Computed properties of Ti3Co2NiGe3 (Amm2)

This crystal was derived from Ti3Co2NiSi3 (Amm2; itself made from TiCoSi by substitution) by replacing Si by Ge.

Structure relaxed by PBE in a DFT program. Relaxed separately: the machine-learned potential SevenNet-0.

Computing times, on virtual CPUs of a shared Intel Xeon (Granite Rapids) server
Method | k-points | One run
PBE | 8×6×6 | 1.8 min on 8 CPUs
SevenNet-0 | n/a | under 1 s on 1 CPU
One run is the wall time to compute the 9-atom cell from scratch, at fixed geometry with those k-points, plus any analysis of its bands, orbitals and charges, which differs between methods.

The density of states is a broadened average over interpolated bands, and can be 20% or more from the value at the Fermi level itself. The spins were started parallel, and another order may lie lower.

data_Ti3Co2NiGe3
_symmetry_space_group_name_H-M 'Amm2'
_symmetry_Int_Tables_number 38
_cell_length_a 3.739
_cell_length_b 10.702
_cell_length_c 6.241
_cell_angle_alpha 90
_cell_angle_beta 90
_cell_angle_gamma 90
loop_
_atom_site_label
_atom_site_fract_x
_atom_site_fract_y
_atom_site_fract_z
Ge1 0 0.1669 0.4989
Ge2 0.5 0 0.0012
Ti1 0.5 0 0.58
Ti2 0.5 0.2166 0.2149
Co1 0 0.3783 0.3741
Ni1 0 0 0.243

At 0 K, SevenNet-0 finds a vibration that is very soft or unstable.

Property | PBE | SevenNet-0
Formation energy (eV/atom) | −0.608 | −0.671
Spin moment per atom (μB) | 0.10 | n/a
Volume per atom (Å³) | 13.87 | 13.83
Bulk modulus (GPa) | n/a | 159
Density of states within 0.4 eV of E_F (states/eV per atom) | 0.81 | n/a

It has no band gap in PBE, and the states at the Fermi level are mainly Ti d and Co d.